Relaxed structures: MoPt6Pd

One point defect at a time was put into MoPt6Pd: Mo vacancy; Pd-on-Mo antisite. The perfect cell has 32 atoms. Its lattice was held, and the atoms relaxed.

A neutral Mo vacancy in MoPt6Pd (P4/mmm), 32-atom cell, relaxed in r2SCAN:
{"group": "I4/mmm", "cell": {"a": 7.859, "c": 15.713}, "sites": [["Mo", "2b", 0, 0, 0.5], ["Mo", "4c", 0, 0.5, 0], ["Pd", "4d", 0, 0.5, 0.25], ["Pd", "4e", 0, 0, 0.2488], ["Pt", "8f", 0.25, 0.25, 0.25], ["Pt", "8h", 0.2495, 0.2495, 0.5], ["Pt", "16n", 0, 0.2476, 0.1196], ["Pt", "16n", 0, 0.2517, 0.3782]]}

A neutral Mo vacancy in MoPt6Pd (P4/mmm), 32-atom cell, relaxed in PBEsol:
{"group": "I4/mmm", "cell": {"a": 7.809, "c": 15.642}, "sites": [["Mo", "2b", 0, 0, 0.5], ["Mo", "4c", 0, 0.5, 0], ["Pd", "4d", 0, 0.5, 0.25], ["Pd", "4e", 0, 0, 0.2489], ["Pt", "8f", 0.25, 0.25, 0.25], ["Pt", "8h", 0.2497, 0.2497, 0.5], ["Pt", "16n", 0, 0.2477, 0.1201], ["Pt", "16n", 0, 0.2516, 0.3779]]}

A neutral Pd-on-Mo antisite in MoPt6Pd (P4/mmm), 32-atom cell, relaxed in r2SCAN:
{"group": "I4/mmm", "cell": {"a": 7.859, "c": 15.713}, "sites": [["Mo", "2b", 0, 0, 0.5], ["Mo", "4c", 0, 0.5, 0], ["Pd", "2a", 0, 0, 0], ["Pd", "4d", 0, 0.5, 0.25], ["Pd", "4e", 0, 0, 0.2486], ["Pt", "8f", 0.25, 0.25, 0.25], ["Pt", "8h", 0.2451, 0.2451, 0.5], ["Pt", "16n", 0, 0.2501, 0.3778], ["Pt", "16n", 0, 0.2528, 0.1219]]}

A neutral Pd-on-Mo antisite in MoPt6Pd (P4/mmm), 32-atom cell, relaxed in PBEsol:
{"group": "I4/mmm", "cell": {"a": 7.809, "c": 15.642}, "sites": [["Mo", "2b", 0, 0, 0.5], ["Mo", "4c", 0, 0.5, 0], ["Pd", "2a", 0, 0, 0], ["Pd", "4d", 0, 0.5, 0.25], ["Pd", "4e", 0, 0, 0.2489], ["Pt", "8f", 0.25, 0.25, 0.25], ["Pt", "8h", 0.2455, 0.2455, 0.5], ["Pt", "16n", 0, 0.2502, 0.3776], ["Pt", "16n", 0, 0.2524, 0.1222]]}
